Relaxed structures: TiMoC

Films of TiMoC with (110) faces were cut to different thicknesses. Each has the bulk's composition, and bare surfaces. The in-plane lattice was held at the bulk's, and all atoms relaxed.

TiMoC (I41md), relaxed in r2SCAN+SOC:
{"group": "I4_1md", "cell": {"a": 4.248, "c": 8.58}, "sites": [["C", "4a", 0, 0, 0.501], ["Mo", "4a", 0, 0, 0.7377], ["Ti", "4a", 0, 0, 0.2613]]}

The (110) surface of TiMoC (I41md), 4.5 Å film, relaxed in r2SCAN:
9
Lattice="5.2346 -0.0024 0 -1.785 4.9209 0 0 0 15.983" pbc="T T F"
C 2.612 3.641 6.535
Ti 0.972 4.853 6.535
Mo 4.05 2.297 6.977
Mo 1.642 2.518 7.991
C -0.054 3.707 7.991
Ti -1.765 4.907 7.991
Mo 2.669 0.328 9.006
C 0.915 1.223 9.448
Ti -0.782 2.351 9.448

The (110) surface of TiMoC (I41md), 4.5 Å film, relaxed in PBEsol:
9
Lattice="5.1952 0 0 -1.7693 4.8846 0 0 0 15.983" pbc="T T F"
C 2.594 3.611 6.534
Ti 0.956 4.816 6.533
Mo 4.027 2.274 6.985
Mo 1.626 2.504 7.991
C -0.055 3.682 7.991
Ti -1.75 4.871 7.991
Mo 2.659 0.324 8.998
C 0.914 1.216 9.449
Ti -0.777 2.346 9.45

The (110) surface of TiMoC (I41md), 4.5 Å film, relaxed in r2SCAN+SOC:
9
Lattice="5.2368 -0.0041 0 -1.7873 4.9224 0 0 0 15.983" pbc="T T F"
C 2.612 3.64 6.535
Ti 0.973 4.852 6.534
Mo 4.051 2.298 6.978
Mo 1.64 2.519 7.991
C -0.056 3.708 7.991
Ti -1.768 4.909 7.991
Mo 2.669 0.327 9.005
C 0.916 1.223 9.448
Ti -0.781 2.351 9.449

The (110) surface of TiMoC (I41md), 6.0 Å film, relaxed in r2SCAN:
12
Lattice="5.2346 -0.0024 0 -1.785 4.9209 0 0 0 17.4745" pbc="T T F"
C 2.619 3.686 6.536
Ti 2.807 0.011 6.634
Mo 4.089 2.432 6.765
C 0 3.7 7.901
Ti 0.068 0.028 7.995
Mo 1.658 2.439 7.971
Ti -0.825 2.488 9.479
Mo 0.766 4.9 9.503
C 0.893 1.239 9.574
Mo 3.197 4.892 10.71
Ti 1.915 2.471 10.84
C 3.512 1.226 10.938

The (110) surface of TiMoC (I41md), 6.0 Å film, relaxed in PBEsol:
12
Lattice="5.1952 0 0 -1.7693 4.8846 0 0 0 17.4745" pbc="T T F"
C 2.6 3.651 6.539
Ti 2.774 0.004 6.616
Mo 4.076 2.407 6.785
C 0 3.68 7.911
Ti 0.06 0.032 7.989
Mo 1.652 2.437 7.987
Ti -0.824 2.475 9.486
Mo 0.767 4.879 9.487
C 0.885 1.238 9.563
Mo 3.192 4.849 10.689
C 3.484 1.208 10.936
Ti 1.889 2.447 10.859

The (110) surface of TiMoC (I41md), 6.0 Å film, relaxed in r2SCAN+SOC:
12
Lattice="5.2368 -0.0041 0 -1.7873 4.9224 0 0 0 17.4745" pbc="T T F"
C 2.619 3.686 6.537
Ti 2.81 0.009 6.633
Mo 4.09 2.431 6.766
C -0.001 3.701 7.901
Ti 0.068 0.028 7.994
Mo 1.657 2.44 7.971
Ti -0.825 2.489 9.48
Mo 0.764 4.901 9.503
C 0.892 1.239 9.573
Mo 3.196 4.892 10.709
Ti 1.916 2.47 10.841
C 3.512 1.224 10.938

The (110) surface of TiMoC (I41md), 7.5 Å film, relaxed in r2SCAN:
15
Lattice="5.2346 -0.0024 0 -1.785 4.9209 0 0 0 18.966" pbc="T T F"
C 2.577 3.608 6.506
Ti 0.968 4.811 6.564
Mo 3.995 2.299 6.888
C -0.056 3.676 7.901
Mo 1.599 2.423 7.962
Ti 3.463 4.857 8.018
Mo 2.605 0.007 9.483
C 0.891 1.21 9.483
Ti -0.857 2.436 9.483
Ti 1.787 2.467 10.948
Mo -0.009 0.131 11.004
C 3.484 1.257 11.065
Mo -0.861 2.842 12.078
Ti 0.981 4.83 12.402
C 2.659 3.726 12.46

The (110) surface of TiMoC (I41md), 7.5 Å film, relaxed in PBEsol:
15
Lattice="5.1952 0 0 -1.7693 4.8846 0 0 0 18.966" pbc="T T F"
C 2.577 3.608 6.517
Ti 0.963 4.808 6.576
Mo 4.022 2.328 6.865
C -0.036 3.665 7.923
Mo 1.616 2.428 7.979
Ti -1.747 4.85 8.013
Mo 2.574 0.016 9.483
C 0.878 1.206 9.483
Ti -0.853 2.42 9.483
Mo -0.02 0.096 10.987
C 3.45 1.228 11.043
Ti 1.753 2.433 10.953
Mo -0.876 2.753 12.101
C 2.625 3.675 12.449
Ti 0.946 4.784 12.39

The (110) surface of TiMoC (I41md), 7.5 Å film, relaxed in r2SCAN+SOC:
15
Lattice="5.2368 -0.0041 0 -1.7873 4.9224 0 0 0 18.966" pbc="T T F"
C 2.576 3.608 6.506
Ti 0.967 4.809 6.562
Mo 3.994 2.297 6.889
C -0.057 3.676 7.901
Mo 1.598 2.423 7.962
Ti 3.463 4.855 8.018
Mo 2.605 0.007 9.483
C 0.89 1.21 9.483
Ti -0.857 2.436 9.483
Ti 1.788 2.468 10.948
Mo -0.009 0.132 11.004
C 3.485 1.257 11.065
Mo -0.862 2.844 12.077
Ti 0.982 4.831 12.404
C 2.66 3.727 12.46
